Relaxed structures: CdHg2Te3

In CdHg2Te3, one Hg atom in 10 was replaced by Ga, Ag or Au. All runs used one cell of 30 atoms, in which the atoms and the lattice relaxed.

CdHg2Te3 (I-4m2), relaxed in PBEsol (our DFT code):
{"group": "I-4m2", "cell": {"a": 4.594, "c": 19.57}, "sites": [["Cd", "2b", 0, 0, 0.5], ["Hg", "4e", 0, 0, 0.1666], ["Te", "2d", 0, 0.5, 0.75], ["Te", "4f", 0, 0.5, 0.0829]]}

CdHg2Te3 (I-4m2), relaxed in r2SCAN+D3(BJ)-ATM (our DFT code):
{"group": "I-4m2", "cell": {"a": 4.621, "c": 19.601}, "sites": [["Cd", "2b", 0, 0, 0.5], ["Hg", "4e", 0, 0, 0.1667], ["Te", "2d", 0, 0.5, 0.75], ["Te", "4f", 0, 0.5, 0.0829]]}

CdHg2Te3 (I-4m2), relaxed in mBEEF (VASP):
{"group": "I-4m2", "cell": {"a": 4.623, "c": 19.654}, "sites": [["Cd", "2b", 0, 0, 0.5], ["Hg", "4e", 0, 0, 0.1673], ["Te", "2d", 0, 0.5, 0.75], ["Te", "4f", 0, 0.5, 0.0844]]}

CdHg2Te3 (I-4m2), relaxed in HSE06 (our DFT code):
{"group": "I-4m2", "cell": {"a": 4.643, "c": 19.664}, "sites": [["Cd", "2b", 0, 0, 0.5], ["Hg", "4e", 0, 0, 0.1668], ["Te", "2d", 0, 0.5, 0.75], ["Te", "4f", 0, 0.5, 0.0833]]}

CdHg2Te3 (I-4m2), relaxed in rev-vdW-DF2 (CP2K):
{"group": "I-4m2", "cell": {"a": 4.699, "c": 20.008}, "sites": [["Cd", "2b", 0, 0, 0.5], ["Hg", "4e", 0, 0, 0.1663], ["Te", "2d", 0, 0.5, 0.75], ["Te", "4f", 0, 0.5, 0.0822]]}

Ga substituting for Hg in CdHg2Te3 (I-4m2), 1 in 10, relaxed in r2SCAN (our DFT code):
30
Lattice="4.659 9.2496 0 9.3168 -4.6242 0 -2.3289 6.9369 -9.8257" pbc="T T T"
Te 0 6.937 -8.189
Te 4.623 6.96 -8.241
Te 9.354 11.539 -8.241
Te 9.294 6.909 -8.148
Te 4.683 11.591 -8.148
Hg 6.911 6.97 -6.569
Hg 7.066 11.529 -6.569
Hg 6.978 2.314 -6.549
Hg 2.34 6.936 -6.549
Hg 2.33 11.562 -6.547
Te 7.074 0.005 -4.898
Te 2.243 9.244 -4.898
Te 6.988 9.25 -4.887
Te 2.467 4.609 -4.827
Te 6.85 4.641 -4.827
Hg 4.717 0.035 -3.352
Hg 4.6 9.215 -3.352
Ga 4.659 4.625 -3.278
Hg 9.383 -0.046 -3.219
Hg 9.251 4.671 -3.219
Te 4.668 2.441 -1.703
Te 4.649 6.809 -1.703
Te 9.331 -2.386 -1.615
Te 9.317 2.313 -1.62
Te 9.304 7.012 -1.615
Cd 6.988 -2.312 -0.024
Cd 11.64 2.243 -0.008
Cd 2.345 2.322 -0.007
Cd 6.995 2.382 -0.008
Cd 6.973 6.928 -0.007

Ga substituting for Hg in CdHg2Te3 (I-4m2), 1 in 10, relaxed in PBEsol (our DFT code):
30
Lattice="4.6087 9.155 0 9.2159 -4.5768 0 -2.3036 6.8659 -9.7428" pbc="T T T"
Te 4.577 6.887 -8.168
Te 9.249 11.423 -8.168
Te 9.196 6.84 -8.081
Te 0 6.866 -8.121
Te 4.63 11.471 -8.081
Hg 6.903 2.291 -6.496
Hg 2.314 6.864 -6.496
Hg 6.843 6.891 -6.511
Hg 2.305 11.444 -6.491
Hg 6.982 11.419 -6.511
Te 6.987 0.006 -4.858
Te 2.23 9.149 -4.858
Te 6.913 9.155 -4.851
Te 2.419 4.564 -4.798
Te 6.798 4.591 -4.798
Hg 4.656 0.04 -3.309
Ga 4.608 4.578 -3.255
Hg 4.561 9.115 -3.309
Hg 9.271 -0.041 -3.198
Hg 9.162 4.619 -3.198
Te 4.617 2.403 -1.678
Te 4.6 6.753 -1.678
Te 9.228 -2.358 -1.606
Te 9.216 2.289 -1.608
Te 9.205 6.936 -1.606
Cd 6.912 -2.288 -0.023
Cd 11.512 2.225 -0.006
Cd 2.315 2.298 -0.007
Cd 6.92 2.354 -0.006
Cd 6.901 6.857 -0.007

Ga substituting for Hg in CdHg2Te3 (I-4m2), 1 in 10, relaxed in r2SCAN+D3(BJ)-ATM (our DFT code):
30
Lattice="4.6377 9.2037 0 9.2735 -4.6009 0 -2.3179 6.9023 -9.7774" pbc="T T T"
Te 4.6 6.927 -8.201
Te 9.312 11.481 -8.201
Te 0.001 6.903 -8.149
Te 9.25 6.873 -8.107
Te 4.662 11.534 -8.107
Hg 6.947 2.308 -6.515
Hg 2.328 6.896 -6.515
Hg 6.877 6.936 -6.538
Hg 2.319 11.504 -6.514
Hg 7.035 11.472 -6.538
Te 7.045 0.007 -4.875
Te 2.229 9.197 -4.875
Te 6.956 9.204 -4.861
Te 2.455 4.583 -4.803
Te 6.82 4.621 -4.803
Hg 4.698 0.038 -3.337
Ga 4.637 4.602 -3.263
Hg 4.576 9.166 -3.337
Hg 9.342 -0.048 -3.201
Hg 9.207 4.651 -3.201
Te 4.648 2.429 -1.695
Te 4.627 6.776 -1.695
Te 9.289 -2.378 -1.607
Te 9.274 2.302 -1.612
Te 9.26 6.982 -1.607
Cd 6.955 -2.3 -0.025
Cd 11.586 2.232 -0.008
Cd 2.337 2.309 -0.008
Cd 6.962 2.372 -0.008
Cd 6.938 6.895 -0.008

Ga substituting for Hg in CdHg2Te3 (I-4m2), 1 in 10, relaxed in mBEEF (VASP):
30
Lattice="4.6452 9.221 0 9.2689 -4.5996 0 -2.3118 6.9103 -9.7918" pbc="T T T"
Cd 0.007 9.229 -9.789
Cd 4.651 13.818 -9.789
Te 4.617 6.934 -8.177
Te 9.31 11.513 -8.177
Te 0.006 6.913 -8.13
Te 9.265 6.901 -8.097
Te 4.662 11.545 -8.097
Hg 6.945 2.294 -6.52
Hg 2.337 6.931 -6.52
Hg 6.902 6.948 -6.536
Hg 2.329 11.523 -6.505
Hg 7.025 11.499 -6.536
Te 7.012 0.008 -4.876
Te 2.269 9.217 -4.876
Te 6.964 9.223 -4.881
Te 2.426 4.602 -4.83
Te 6.856 4.623 -4.83
Hg 4.67 0.031 -3.332
Ga 4.641 4.613 -3.301
Hg 4.612 9.195 -3.332
Hg 9.314 -0.021 -3.229
Hg 9.237 4.647 -3.229
Te 4.641 2.423 -1.715
Te 4.641 6.802 -1.715
Te 9.282 -2.351 -1.642
Te 9.275 2.313 -1.636
Te 9.268 6.977 -1.642
Cd 6.953 -2.298 -0.028
Cd 11.589 2.259 -0.007
Cd 6.962 2.367 -0.007

Ga substituting for Hg in CdHg2Te3 (I-4m2), 1 in 10, relaxed in HSE06 (our DFT code):
30
Lattice="4.6624 9.2615 0 9.3224 -4.6295 0 -2.33 6.9455 -9.8255" pbc="T T T"
Te 0.001 6.946 -8.185
Te 9.307 6.923 -8.152
Te 4.634 6.965 -8.226
Te 4.679 11.6 -8.152
Te 9.352 11.558 -8.226
Hg 6.981 2.317 -6.552
Hg 2.343 6.945 -6.552
Hg 6.933 6.97 -6.566
Hg 7.053 11.554 -6.566
Hg 2.332 11.576 -6.542
Te 7.057 0.008 -4.9
Te 2.267 9.254 -4.9
Te 6.993 9.262 -4.895
Te 2.457 4.62 -4.827
Te 6.867 4.642 -4.827
Hg 4.703 0.02 -3.342
Ga 4.662 4.631 -3.276
Hg 4.621 9.242 -3.342
Hg 9.369 -0.032 -3.234
Hg 9.277 4.665 -3.234
Te 4.668 2.433 -1.705
Te 4.655 6.829 -1.705
Te 9.334 -2.369 -1.623
Te 9.323 2.316 -1.624
Te 9.313 7.002 -1.623
Cd 6.992 -2.315 -0.019
Cd 2.34 2.325 -0.006
Cd 11.647 2.259 -0.006
Cd 6.999 2.373 -0.006
Cd 6.983 6.937 -0.006

Ga substituting for Hg in CdHg2Te3 (I-4m2), 1 in 10, relaxed in rev-vdW-DF2 (CP2K):
30
Lattice="4.7147 9.3566 0 9.4254 -4.6762 0 -2.3553 7.0164 -9.9551" pbc="T T T"
Te 4.672 7.043 -8.367
Te 9.47 11.671 -8.367
Te 0.001 7.017 -8.31
Te 9.397 6.987 -8.265
Te 4.746 11.727 -8.265
Hg 6.981 7.05 -6.658
Hg 7.162 11.664 -6.658
Hg 7.061 2.351 -6.637
Hg 2.367 7.006 -6.637
Hg 2.359 11.695 -6.647
Te 7.169 0.006 -4.967
Te 2.259 9.351 -4.967
Te 2.491 4.659 -4.89
Te 6.937 4.699 -4.89
Te 7.071 9.357 -4.947
Hg 4.783 0.044 -3.395
Hg 4.645 9.313 -3.395
Ga 4.714 4.679 -3.317
Hg 9.5 -0.052 -3.245
Hg 9.354 4.733 -3.245
Te 4.724 2.463 -1.714
Te 4.703 6.894 -1.714
Te 9.442 -2.423 -1.624
Te 9.427 2.341 -1.628
Te 9.411 7.104 -1.624
Cd 7.069 -2.338 -0.03
Cd 2.38 2.349 -0.008
Cd 11.78 2.265 -0.011
Cd 7.073 2.416 -0.011
Cd 7.048 7.008 -0.008

Ag substituting for Hg in CdHg2Te3 (I-4m2), 1 in 10, relaxed in r2SCAN (our DFT code):
30
Lattice="4.6278 9.2636 0 9.2673 -4.6376 0 -2.3197 6.9506 -9.7882" pbc="T T T"
Cd 4.63 4.631 -9.787
Te -0.004 6.949 -8.169
Te 9.26 6.95 -8.176
Te 4.628 11.575 -8.176
Te 4.636 6.943 -8.15
Te 9.252 11.582 -8.15
Hg 6.96 2.355 -6.506
Hg 2.3 6.906 -6.506
Hg 6.967 6.899 -6.494
Hg 2.31 11.581 -6.536
Hg 6.921 11.626 -6.494
Te 6.913 0.002 -4.899
Te 2.347 9.259 -4.899
Te 6.944 9.262 -4.9
Te 2.374 4.637 -4.847
Te 6.886 4.624 -4.847
Hg 9.271 0.015 -3.337
Hg 9.257 4.609 -3.337
Hg 4.604 0.021 -3.2
Ag 4.63 4.631 -3.239
Hg 4.656 9.241 -3.2
Te 4.634 2.365 -1.652
Te 4.626 6.897 -1.652
Te 9.267 -2.292 -1.636
Te 9.264 2.312 -1.635
Te 9.261 6.916 -1.636
Cd 2.337 2.312 -0.023
Cd 6.928 2.291 -0.02
Cd 11.599 2.333 -0.02
Cd 6.923 6.949 -0.023

Ag substituting for Hg in CdHg2Te3 (I-4m2), 1 in 10, relaxed in PBEsol (our DFT code):
30
Lattice="4.5784 9.164 0 9.1683 -4.5878 0 -2.295 6.8759 -9.6938" pbc="T T T"
Cd 4.581 4.581 -9.691
Te -0.003 6.875 -8.089
Te 4.585 6.871 -8.072
Te 9.159 6.874 -8.097
Te 4.58 11.452 -8.097
Te 9.155 11.455 -8.072
Hg 2.286 11.457 -6.474
Hg 6.885 2.33 -6.444
Hg 2.277 6.832 -6.444
Hg 6.889 6.828 -6.433
Hg 6.851 11.497 -6.433
Te 6.848 0.002 -4.85
Te 2.314 9.159 -4.85
Te 6.87 9.163 -4.851
Te 2.36 4.586 -4.793
Te 6.801 4.576 -4.793
Hg 9.179 0.009 -3.292
Hg 9.151 4.565 -3.292
Hg 4.564 0.023 -3.177
Ag 4.581 4.581 -3.211
Hg 4.597 9.138 -3.177
Te 9.169 -2.274 -1.618
Te 9.165 2.287 -1.617
Te 4.585 2.352 -1.645
Te 4.577 6.809 -1.645
Te 9.161 6.848 -1.618
Cd 2.316 2.286 -0.023
Cd 6.851 2.269 -0.021
Cd 11.479 2.304 -0.021
Cd 6.846 6.876 -0.023

Ag substituting for Hg in CdHg2Te3 (I-4m2), 1 in 10, relaxed in r2SCAN+D3(BJ)-ATM (our DFT code):
30
Lattice="4.5995 9.2152 0 9.2268 -4.6215 0 -2.3137 6.9183 -9.7391" pbc="T T T"
Cd 4.605 4.605 -9.737
Te -0.008 6.916 -8.132
Te 4.609 6.906 -8.107
Te 9.211 6.91 -8.135
Te 4.599 11.515 -8.135
Te 9.2 11.519 -8.107
Hg 6.928 2.339 -6.474
Hg 2.282 6.87 -6.474
Hg 6.929 6.861 -6.461
Hg 2.291 11.523 -6.503
Hg 6.88 11.564 -6.461
Te 6.878 -0.002 -4.875
Te 2.332 9.212 -4.875
Te 6.905 9.212 -4.875
Te 2.36 4.614 -4.82
Te 6.85 4.596 -4.82
Hg 9.224 0.01 -3.321
Hg 9.213 4.579 -3.321
Hg 4.581 0.016 -3.182
Ag 4.605 4.605 -3.225
Hg 4.629 9.193 -3.182
Te 9.224 -2.285 -1.628
Te 9.218 2.294 -1.625
Te 4.613 2.352 -1.644
Te 4.598 6.858 -1.644
Te 9.213 6.873 -1.628
Cd 2.324 2.301 -0.025
Cd 6.894 2.274 -0.018
Cd 11.543 2.315 -0.018
Cd 6.886 6.908 -0.025

Ag substituting for Hg in CdHg2Te3 (I-4m2), 1 in 10, relaxed in mBEEF (VASP):
30
Lattice="4.6072 9.2186 0 9.2283 -4.6162 0 -2.3106 6.9174 -9.7485" pbc="T T T"
Cd 4.61 4.608 -9.738
Te -0.004 6.916 -8.109
Te 4.613 6.916 -8.09
Te 9.221 6.914 -8.112
Te 4.606 11.52 -8.112
Te 9.214 11.518 -8.09
Hg 6.93 2.34 -6.469
Hg 2.29 6.876 -6.469
Hg 6.932 6.875 -6.46
Hg 2.299 11.525 -6.493
Hg 6.896 11.56 -6.46
Te 6.897 0.001 -4.875
Te 2.323 9.215 -4.875
Te 6.914 9.217 -4.874
Te 2.351 4.612 -4.835
Te 6.869 4.604 -4.835
Hg 9.238 0.006 -3.313
Ag 4.61 4.608 -3.258
Hg 9.211 4.594 -3.313
Hg 4.597 0.022 -3.209
Hg 4.623 9.194 -3.209
Te 9.227 -2.292 -1.651
Te 9.224 2.3 -1.651
Te 4.612 2.353 -1.678
Te 4.608 6.863 -1.678
Te 9.222 6.892 -1.651
Cd 2.333 2.301 -0.025
Cd 6.89 2.288 -0.026
Cd 11.559 2.312 -0.026
Cd 6.887 6.915 -0.025

Ag substituting for Hg in CdHg2Te3 (I-4m2), 1 in 10, relaxed in HSE06 (our DFT code):
30
Lattice="4.6282 9.2588 0 9.263 -4.6327 0 -2.3174 6.9457 -9.8016" pbc="T T T"
Cd 4.63 4.629 -9.798
Te -0.002 6.945 -8.172
Te 4.637 6.94 -8.152
Te 9.262 6.949 -8.184
Te 4.625 11.567 -8.184
Te 9.25 11.577 -8.152
Hg 6.957 2.357 -6.515
Hg 2.302 6.901 -6.515
Hg 6.971 6.901 -6.507
Hg 2.312 11.574 -6.539
Hg 6.916 11.615 -6.507
Te 6.92 0.003 -4.905
Te 2.358 4.63 -4.864
Te 6.901 4.627 -4.864
Te 2.339 9.254 -4.905
Te 6.944 9.258 -4.905
Hg 9.271 0.012 -3.327
Ag 4.63 4.629 -3.253
Hg 9.251 4.613 -3.327
Hg 4.61 0.022 -3.217
Hg 4.649 9.235 -3.217
Te 4.633 2.352 -1.656
Te 4.626 6.905 -1.656
Te 9.263 -2.296 -1.64
Te 9.261 2.312 -1.64
Te 9.259 6.921 -1.64
Cd 2.341 2.309 -0.022
Cd 6.922 2.288 -0.019
Cd 11.6 2.337 -0.019
Cd 6.918 6.949 -0.022

Ag substituting for Hg in CdHg2Te3 (I-4m2), 1 in 10, relaxed in rev-vdW-DF2 (CP2K):
30
Lattice="4.6984 9.3985 0 9.4026 -4.7021 0 -2.3521 7.0503 -9.8925" pbc="T T T"
Cd 4.7 4.699 -9.888
Te -0.002 7.05 -8.268
Te 4.705 7.046 -8.252
Te 9.396 7.051 -8.276
Te 4.701 11.744 -8.276
Te 9.393 11.75 -8.252
Hg 7.061 2.382 -6.58
Hg 2.338 7.016 -6.58
Hg 7.068 7.004 -6.568
Hg 2.347 11.749 -6.615
Hg 7.029 11.792 -6.568
Te 7.049 9.398 -4.95
Te 7.008 0.002 -4.948
Te 2.424 4.707 -4.891
Te 6.975 4.691 -4.891
Te 2.391 9.395 -4.948
Hg 9.405 0.023 -3.371
Hg 9.397 4.673 -3.371
Ag 4.7 4.699 -3.266
Hg 4.67 0.011 -3.22
Hg 4.73 9.386 -3.22
Te 4.701 2.413 -1.667
Te 4.698 6.985 -1.667
Te 9.403 -2.314 -1.64
Te 9.401 2.348 -1.639
Te 9.398 7.009 -1.64
Cd 2.371 2.346 -0.026
Cd 7.03 2.329 -0.023
Cd 11.772 2.366 -0.023
Cd 7.029 7.051 -0.026

Au substituting for Hg in CdHg2Te3 (I-4m2), 1 in 10, relaxed in r2SCAN (our DFT code):
30
Lattice="4.6216 9.254 0 9.2621 -4.6365 0 -2.3203 6.9453 -9.7775" pbc="T T T"
Te -0.006 6.943 -8.164
Te 9.245 6.935 -8.16
Te 4.627 11.57 -8.16
Te 4.624 6.941 -8.148
Te 9.248 11.564 -8.148
Hg 6.953 2.362 -6.496
Hg 2.297 6.888 -6.496
Hg 6.946 6.889 -6.482
Hg 2.305 11.57 -6.529
Hg 6.926 11.615 -6.482
Te 6.92 0.003 -4.896
Te 2.331 9.247 -4.896
Te 6.936 9.252 -4.892
Te 2.409 4.63 -4.814
Te 6.842 4.62 -4.814
Hg 9.275 0.004 -3.332
Hg 9.238 4.61 -3.332
Hg 4.61 0.027 -3.205
Au 4.625 4.625 -3.225
Hg 4.641 9.223 -3.205
Te 4.635 2.389 -1.67
Te 4.616 6.861 -1.67
Te 9.262 -2.303 -1.635
Te 9.256 2.307 -1.639
Te 9.251 6.917 -1.635
Cd 6.946 -2.32 0.001
Cd 2.338 2.314 -0.028
Cd 6.928 2.3 -0.022
Cd 11.585 2.314 -0.022
Cd 6.913 6.937 -0.028

Au substituting for Hg in CdHg2Te3 (I-4m2), 1 in 10, relaxed in PBEsol (our DFT code):
30
Lattice="4.5868 9.177 0 9.1914 -4.5975 0 -2.3023 6.8872 -9.6693" pbc="T T T"
Cd 4.59 4.587 -9.666
Te -0.005 6.885 -8.071
Te 4.587 6.885 -8.059
Te 9.176 6.876 -8.069
Te 4.592 11.475 -8.069
Te 9.18 11.466 -8.059
Hg 2.288 11.474 -6.458
Hg 6.898 2.331 -6.424
Hg 2.283 6.842 -6.424
Hg 6.889 6.842 -6.415
Hg 6.878 11.509 -6.415
Te 6.874 0.002 -4.838
Te 2.386 4.591 -4.761
Te 6.794 4.582 -4.761
Te 2.307 9.172 -4.838
Te 6.884 9.175 -4.834
Hg 9.203 0 -3.275
Hg 9.169 4.576 -3.275
Hg 4.583 0.019 -3.177
Au 4.59 4.587 -3.21
Hg 4.598 9.154 -3.177
Te 4.598 2.376 -1.664
Te 4.583 6.797 -1.664
Te 9.194 -2.287 -1.61
Te 9.186 2.288 -1.613
Te 9.178 6.863 -1.61
Cd 2.324 2.294 -0.026
Cd 6.87 2.285 -0.023
Cd 11.502 2.291 -0.023
Cd 6.857 6.88 -0.026

Au substituting for Hg in CdHg2Te3 (I-4m2), 1 in 10, relaxed in r2SCAN+D3(BJ)-ATM (our DFT code):
30
Lattice="4.5947 9.207 0 9.2211 -4.6194 0 -2.3132 6.9132 -9.7295" pbc="T T T"
Cd 4.601 4.6 -9.728
Te -0.01 6.91 -8.127
Te 4.599 6.904 -8.106
Te 9.197 6.896 -8.12
Te 4.6 11.511 -8.12
Te 9.198 11.503 -8.106
Hg 6.922 2.347 -6.465
Hg 2.28 6.854 -6.465
Hg 2.288 11.513 -6.498
Hg 6.91 6.852 -6.449
Hg 6.887 11.556 -6.449
Te 6.885 0 -4.873
Te 2.318 9.201 -4.873
Te 6.898 9.204 -4.867
Te 2.394 4.608 -4.79
Te 6.808 4.592 -4.79
Hg 9.227 0 -3.318
Hg 9.196 4.581 -3.318
Hg 4.588 0.022 -3.187
Au 4.601 4.6 -3.21
Hg 4.615 9.178 -3.187
Te 4.614 2.374 -1.66
Te 4.588 6.826 -1.66
Te 9.219 -2.294 -1.627
Te 9.212 2.291 -1.63
Te 9.204 6.875 -1.627
Cd 2.325 2.303 -0.029
Cd 6.895 2.283 -0.02
Cd 11.529 2.298 -0.02
Cd 6.877 6.898 -0.029

Au substituting for Hg in CdHg2Te3 (I-4m2), 1 in 10, relaxed in mBEEF (VASP):
30
Lattice="4.6001 9.2044 0 9.2115 -4.6078 0 -2.3057 6.9061 -9.7365" pbc="T T T"
Cd 4.602 4.601 -9.733
Te -0.003 6.905 -8.099
Te 4.599 6.909 -8.089
Te 9.199 6.896 -8.094
Te 4.606 11.511 -8.094
Te 9.206 11.498 -8.089
Hg 6.914 2.348 -6.455
Hg 2.29 6.854 -6.455
Hg 2.297 11.507 -6.485
Hg 6.906 6.859 -6.443
Hg 6.899 11.548 -6.443
Te 6.9 0.005 -4.87
Te 2.304 9.197 -4.87
Te 6.902 9.203 -4.867
Te 2.405 4.603 -4.791
Te 6.8 4.599 -4.791
Hg 9.239 0 -3.307
Hg 9.177 4.595 -3.307
Hg 4.598 0.036 -3.212
Au 4.602 4.601 -3.246
Hg 4.607 9.166 -3.212
Te 9.215 -2.301 -1.65
Te 9.208 2.297 -1.651
Te 4.61 2.397 -1.71
Te 4.595 6.806 -1.71
Te 9.201 6.896 -1.65
Cd 2.338 2.301 -0.031
Cd 6.879 2.298 -0.028
Cd 11.538 2.296 -0.028
Cd 6.867 6.901 -0.031

Au substituting for Hg in CdHg2Te3 (I-4m2), 1 in 10, relaxed in HSE06 (our DFT code):
30
Lattice="4.6212 9.2469 0 9.2557 -4.6301 0 -2.3172 6.9385 -9.7907" pbc="T T T"
Cd 4.624 4.622 -9.789
Te -0.004 6.937 -8.165
Te 4.624 6.937 -8.152
Te 9.245 6.932 -8.165
Te 4.624 11.56 -8.165
Te 9.245 11.555 -8.152
Hg 6.947 2.358 -6.504
Hg 2.3 6.886 -6.504
Hg 6.945 6.893 -6.495
Hg 2.307 11.561 -6.53
Hg 6.924 11.599 -6.495
Te 6.929 0.005 -4.899
Te 2.319 9.239 -4.899
Te 6.935 9.246 -4.895
Te 2.398 4.623 -4.834
Te 6.85 4.621 -4.834
Hg 9.279 0 -3.318
Hg 9.224 4.614 -3.318
Hg 4.616 0.034 -3.221
Au 4.624 4.622 -3.248
Hg 4.631 9.21 -3.221
Te 4.632 2.387 -1.678
Te 4.616 6.858 -1.678
Te 9.258 -2.31 -1.64
Te 9.252 2.307 -1.643
Te 9.245 6.924 -1.64
Cd 2.342 2.31 -0.025
Cd 6.918 2.3 -0.022
Cd 11.585 2.315 -0.022
Cd 6.905 6.934 -0.025

Au substituting for Hg in CdHg2Te3 (I-4m2), 1 in 10, relaxed in rev-vdW-DF2 (CP2K):
30
Lattice="4.6942 9.3904 0 9.3992 -4.7006 0 -2.3525 7.0455 -9.8826" pbc="T T T"
Cd 4.696 4.694 -9.878
Te -0.003 7.044 -8.263
Te 4.693 7.047 -8.252
Te 9.385 7.037 -8.259
Te 4.702 11.742 -8.259
Te 9.394 11.732 -8.252
Hg 7.056 2.393 -6.572
Hg 2.337 6.995 -6.572
Hg 7.046 6.995 -6.558
Hg 2.344 11.74 -6.607
Hg 7.041 11.784 -6.558
Te 7.019 0.005 -4.947
Te 2.458 4.699 -4.856
Te 6.935 4.69 -4.856
Te 2.374 9.383 -4.947
Te 7.043 9.389 -4.943
Hg 9.408 0.009 -3.361
Hg 9.384 4.679 -3.361
Hg 4.678 0.016 -3.23
Au 4.696 4.694 -3.25
Hg 4.715 9.373 -3.23
Te 4.704 2.434 -1.688
Te 4.689 6.955 -1.688
Te 9.401 -2.326 -1.636
Te 9.396 2.344 -1.645
Te 9.391 7.014 -1.636
Cd 2.374 2.349 -0.029
Cd 7.033 2.343 -0.027
Cd 11.759 2.345 -0.027
Cd 7.018 7.04 -0.029
